Sc2CoHfGe3 (Pnma)

The starting structure is that of Sc3RuSi3 (Pnma), with Ru replaced by Co, the Sc on one of its sites replaced by Hf, and Si replaced by Ge.

VASP relaxed the atoms and the lattice in PBE, with PBE PAW potentials (Sc_sv, Co, Ge_d, Hf_pv), a 520 eV cutoff, Gaussian smearing of 0.1 eV and 2×7×3 k-points along the computed cell's own vectors. The spins are collinear and spin–orbit coupling is left out, so no moment has an orbital part. An atom's moment is the part within a sphere round it, so the atoms' moments needn't add up to the cell's.

Computing times, on virtual CPUs of a shared Intel Xeon server
Method | k-points | Work | Runs | Total CPU time
PBE (VASP) | 2×7×3 | 1 cell of 28 atoms, relaxed | 4 | 9.9 h
A total includes any relaxation, mostly from another method's geometry, and further runs for band edges, spin states, other properties or references, whose cells and meshes can differ.

The PBE formation energy is against the pure elements, each relaxed by the same method, and has no fitted corrections. In a test on known compounds, such values lay typically 0.05 eV per atom from measured enthalpies, and over 0.18 in one case of ten. It doesn't show whether the crystal is stable against other compounds.

The crystal is orthorhombic (Pnma). Its 28-atom cell in extended XYZ format, in Å:
28
Lattice="11.8973 0 0 0 3.991 0 0 0 10.2718" pbc="T T T"
Sc 0.276 0.998 9.036
Sc 6.224 0.998 6.371
Sc 11.622 2.993 1.235
Sc 5.673 2.993 3.901
Sc 7.102 0.998 9.487
Sc 1.153 0.998 5.92
Sc 4.795 2.993 0.784
Sc 10.744 2.993 4.352
Co 8.018 0.998 3.963
Co 2.069 0.998 1.173
Co 3.879 2.993 6.309
Co 9.828 2.993 9.099
Ge 9.792 0.998 0.046
Ge 3.843 0.998 5.09
Ge 2.106 2.993 10.226
Ge 8.054 2.993 5.181
Ge 9.937 0.998 2.626
Ge 3.989 0.998 2.51
Ge 1.96 2.993 7.646
Ge 7.909 2.993 7.762
Ge 6.52 0.998 1.998
Ge 0.572 0.998 3.138
Ge 5.377 2.993 8.274
Ge 11.326 2.993 7.134
Hf 9.533 0.998 6.731
Hf 3.584 0.998 8.677
Hf 2.364 2.993 3.541
Hf 8.313 2.993 1.595

Spin moments in μB, in the same order of atoms:
PBE: 0.00 0.00 0.00 0.00 0.00 0.00 0.00 0.00 0.00 0.00 0.00 0.00 0.00 0.00 0.00 0.00 0.00 0.00 0.00 0.00 0.00 0.00 0.00 0.00 0.00 0.00 0.00 0.00

Net spin moment of the 28-atom cell: PBE gives 0.00 μB
Formation energy: PBE gives −0.692 eV/atom
Volume: PBE gives 17.42 Å³ per atom

In PBE the state given has no atom with a moment of 0.1 μB or more, and no gap or one of under 0.1 eV. Its spins started with sizes of 2.5 μB on Co. The crystal was first relaxed from a start with parallel spins, and two other patterns of signs were then tried at that geometry. Both ended with much the same moments as the first. An order that wasn't tried may lie lower. The relaxation kept the symmetry of the atoms and their starting spins. Any distortions of under 0.02 Å were then averaged out.